Relaxed structures: NaVO2

In NaVO2, every V atom was replaced by Sc, Cr or Fe. Each began in the structure of NaVO2, and the atoms and the lattice relaxed within its symmetry.

NaScO2 (C2/m), held on the lattice of NaVO2, relaxed in PBEsol (VASP):
{"group": "C2/m", "cell": {"a": 5.073, "b": 2.905, "c": 5.7, "beta": 107.62}, "sites": [["Na", "2a", 0, 0, 0], ["O", "4i", 0.2399, 0, 0.715], ["Sc", "2d", 0, 0.5, 0.5]]}

NaScO2 (C2/m), held on the lattice of NaVO2, relaxed in r2SCAN+rVV10 (VASP):
{"group": "C2/m", "cell": {"a": 5.198, "b": 2.94, "c": 5.618, "beta": 108.37}, "sites": [["Na", "2a", 0, 0, 0], ["O", "4i", 0.2411, 0, 0.7164], ["Sc", "2d", 0, 0.5, 0.5]]}
